Y2MnNi3Ge4 (C222)

This crystal was built from YMn2Ge2 (I4/mmm) by replacing 75% of the Mn by Ni in an ordered pattern.

Method
The DFT code relaxed the cell in PBEsol, with the DFT code's soft PAW datasets, plane waves to 420 eV, Gaussian smearing of 0.1 eV. A copy was also relaxed with the machine-learned potential PET-OMat-S and r2SCAN.

Computing times, on virtual CPUs of a shared AMD EPYC server
Method | k-points | One run
PBEsol | 6×6×6 | 85 s on 1 CPU
r2SCAN | 6×6×6 | 80 s on 1 CPU
PET-OMat-S | n/a | 1.3 s on 1 CPU
PBEsol+DMFT (w2dynamics) | 8×6×8 | not given
One run is the wall time to compute the 10-atom cell from scratch, at fixed geometry with those k-points, plus any analysis of its bands, orbitals and charges, which differs between methods. DMFT's k-points and times are for primitive cells, which can have fewer atoms, and one run covers its bands and all the iterations of its loop.

The properties listed below are for a state with no moment on Mn or Ni. The formation energy's elemental references include antiferromagnetic fcc Mn. The density of states is a broadened average over interpolated bands, and can be 20% or more from the value at the Fermi level itself. A review of the runs doubts the volume per atom, density of states, formation energy, bulk modulus and shear modulus from r2SCAN, as a missing or small moment may come from starting with too little spin, or none.

Structure
data_Y2MnNi3Ge4
_symmetry_space_group_name_H-M 'C222'
_symmetry_Int_Tables_number 21
_cell_length_a 5.621
_cell_length_b 9.896
_cell_length_c 5.622
_cell_angle_alpha 90
_cell_angle_beta 90
_cell_angle_gamma 90
loop_
_atom_site_label
_atom_site_fract_x
_atom_site_fract_y
_atom_site_fract_z
Ni1 0 0 0.5
Ni2 0 0.5 0
Mn1 0 0.5 0.5
Ni3 0 0 0
Ge1 0.2516 0.1223 0.2514
Y1 0.25 0.75 0.2474

Properties
Property | Method and value
Formation energy (eV/atom) | PBEsol gives −0.682, PET-OMat-S gives −0.636, r2SCAN gives −0.612
Volume per atom (Å³) | PBEsol gives 15.64, PET-OMat-S gives 16.26, r2SCAN gives 15.94
Bulk modulus (GPa) | PBEsol gives 135, PET-OMat-S gives 105, r2SCAN gives 131
Density of states within 0.4 eV of E_F (states/eV per atom) | PBEsol gives 0.65, r2SCAN gives 0.58
Shear modulus (GPa) | PBEsol gives 67, PET-OMat-S gives 53, r2SCAN gives 69
Debye temperature from elasticity (K) | PBEsol gives 399, PET-OMat-S gives 356, r2SCAN gives 405

It has no band gap in PBEsol. Dynamical mean-field theory (PBEsol+DMFT in w2dynamics; U = 6 eV and J = 0.76 eV on Mn d; U = 8.5 eV and J = 0.93 eV on Ni d) describes the paramagnet at 600 K. Such results depend on U and J. The paramagnet is a metal whose quasiparticles are damped, so its mass enhancement is rough. It has a mass enhancement of 1.5 and unscreened d moments of up to 1.1 μB.

Stability
At 0 K, PBEsol finds no imaginary vibration at the zone centre. Its PBEsol energy of mixing from YMn2Ge2 and YNi2Ge2 in the I4/mmm structure is +18 meV/atom.